Relaxed structures: K6Cd6OCl17

A second O atom was put on Cl sites at different distances from the first, in O-doped KCdCl3. All runs used one cell of 30 atoms, in which the atoms and the lattice relaxed.

K6Cd6OCl17 (C2), spin-polarized, relaxed in PBEsol:
{"group": "C2", "cell": {"a": 22.061, "b": 10.132, "c": 7.158, "beta": 106.63}, "sites": [["Cd", "4c", 0.0725, 0.2499, 0.3579], ["Cd", "4c", 0.0869, 0.7556, 0.3437], ["Cd", "4c", 0.2443, 0.2505, 0.0115], ["Cl", "2a", 0, 0.2162, 0], ["Cl", "2a", 0, 0.7848, 0], ["Cl", "2b", 0, 0.6957, 0.5], ["Cl", "4c", 0.0721, 0.9987, 0.4216], ["Cl", "4c", 0.0877, 0.5011, 0.2633], ["Cl", "4c", 0.1432, 0.2886, 0.7209], ["Cl", "4c", 0.159, 0.6982, 0.6998], ["Cl", "4c", 0.1744, 0.2066, 0.2442], ["Cl", "4c", 0.1817, 0.7976, 0.2167], ["Cl", "4c", 0.2405, 0.0016, 0.9039], ["K", "4c", 0.0632, 0.5044, 0.8197], ["K", "4c", 0.0912, 0.9991, 0.8757], ["K", "4c", 0.232, 0.4954, 0.4972], ["O", "2b", 0, 0.3083, 0.5]]}

K3Cd3OCl8 (P1), close pair, spin-polarized, relaxed in PBEsol:
30
Lattice="0.0112 -7.1459 0.0047 -8.371 0.017 -5.8607 10.0583 3.5729 -5.4543" pbc="T T T"
K 0.512 -2.034 -10.058
Cl 0.79 1.069 -9.898
Cl 4.274 -0.066 -9.473
Cd 2.772 1.778 -8.473
Cl -4.367 0.455 -7.817
Cl -1.136 -1.078 -7.346
Cl 1.365 -3.647 -7.144
K 4.937 -1.811 -6.962
Cl 4.902 2.242 -6.971
Cl -4.031 -3.103 -6.912
K -1.362 -5.141 -6.836
Cl 2.341 -0.077 -6.733
O 7.395 -0.606 -6.552
Cd -5.268 -5.2 -5.94
Cd 0.714 -1.637 -5.585
Cd 7 1.305 -5.509
O 6.159 -0.611 -4.787
Cl -6.52 -0.059 -4.79
K 2.966 -5.218 -4.437
Cl -3.187 -5.762 -4.319
Cl 2.949 -2.196 -4.18
K -3.427 -1.636 -4.208
Cl -0.733 -3.13 -4.089
Cl 0.216 0.456 -4.091
Cl 6.24 -4.019 -3.829
Cd 5.251 -1.683 -3.063
Cd -1.35 -5.249 -2.539
K 1.195 -1.58 -1.595
Cl -1.758 -0.44 -1.363
Cl 0.821 -4.67 -1.226

K3Cd3OCl8 (P1), middle pair, spin-polarized, relaxed in PBEsol:
30
Lattice="-0.1803 -7.1482 0.254 -8.1158 -0.0048 -5.6918 10.2041 4.0458 -5.9357" pbc="T T T"
Cl 1.463 1.11 -10.785
Cl 3.467 -3.051 -10.156
K 0.696 -1.68 -9.648
Cd 2.939 2.131 -8.771
Cl -4.528 0.392 -7.728
K 5.303 -1.384 -7.469
O 7.521 0.233 -7.428
Cl 1.224 -3.608 -7.17
Cl 2.33 -0.008 -7.19
Cl 5.058 2.775 -7.191
Cl -1.174 -0.922 -7.015
Cl -4.02 -3.157 -6.792
K -1.435 -4.982 -6.476
Cd 7.289 1.968 -6.107
Cd -5.511 -5.184 -5.62
Cd 0.881 -1.412 -5.553
Cl 6.069 -0.149 -4.759
K 3.39 1.84 -4.746
Cl 2.987 -2.237 -4.377
Cl -3.309 -5.704 -4.237
K -3.239 -1.508 -4.19
Cl 0.49 0.751 -4.097
Cl -0.546 -2.918 -3.973
Cl 6.427 -3.793 -3.762
Cl -5.541 -3.429 -3.749
Cd 5.043 -1.663 -2.942
Cd -0.941 -4.922 -2.118
K 1.191 -1.693 -1.532
Cl -1.669 -0.015 -1.22
O 0.822 -4.386 -0.955

K3Cd3OCl8 (P1), far pair, spin-polarized, relaxed in PBEsol:
30
Lattice="-0.2317 -7.2041 0.1928 -8.3673 -0.1146 -5.9074 10.1216 4.1105 -5.5086" pbc="T T T"
Cl 0.96 1.355 -10.125
K 0.599 -1.84 -9.804
Cl 4.233 0.063 -9.302
Cd 2.817 2.077 -8.488
Cl -4.136 0.731 -8.108
Cl -1.237 -1.087 -7.29
Cl 1.372 -3.299 -7.063
K -1.28 -5.085 -6.792
K 4.226 -1.721 -6.823
Cl 4.842 2.489 -6.818
Cl -4.312 -3.079 -6.712
Cl 1.943 0.358 -6.678
Cd -5.31 -5.46 -5.824
Cd 7.155 1.849 -5.69
Cd 0.299 -0.966 -5.223
Cl 6.218 -0.441 -4.892
Cl -6.278 -0.312 -4.719
Cl -3.134 -6.165 -4.49
O -0.338 0.978 -4.485
K 2.268 -4.838 -4.189
Cl 2.68 -1.768 -3.991
Cl -0.619 -2.869 -3.897
K -3.534 -1.957 -3.896
Cl 6.184 -3.732 -3.607
Cd 5.005 -1.558 -2.773
Cd -1.442 -5.318 -2.532
O -2.427 -3.546 -1.895
K 1.008 -1.855 -1.253
Cl -1.703 -0.203 -1.32
Cl 0.842 -4.978 -1.205

KCdCl3 (C2), relaxed in PBEsol:
{"group": "C2", "cell": {"a": 22.838, "b": 10.044, "c": 7.236, "beta": 108.39}, "sites": [["Cd", "4c", 0.0842, 0.7537, 0.8259], ["Cd", "4c", 0.0842, 0.2463, 0.8261], ["Cd", "4c", 0.25, 0.25, 0.5002], ["Cl", "2a", 0, 0.2061, 0], ["Cl", "2a", 0, 0.7937, 0], ["Cl", "2b", 0, 0.3033, 0.5], ["Cl", "2b", 0, 0.6963, 0.5], ["Cl", "4c", 0.0772, 0, 0.7243], ["Cl", "4c", 0.086, 0.5, 0.9179], ["Cl", "4c", 0.1601, 0.6945, 0.6274], ["Cl", "4c", 0.1603, 0.3059, 0.6283], ["Cl", "4c", 0.1737, 0.2028, 0.1421], ["Cl", "4c", 0.1739, 0.7971, 0.1414], ["Cl", "4c", 0.2384, 0, 0.5821], ["K", "4c", 0.0726, 0.4997, 0.3229], ["K", "4c", 0.0896, 0.9997, 0.3089], ["K", "4c", 0.2352, 0.5005, 0.9709]]}
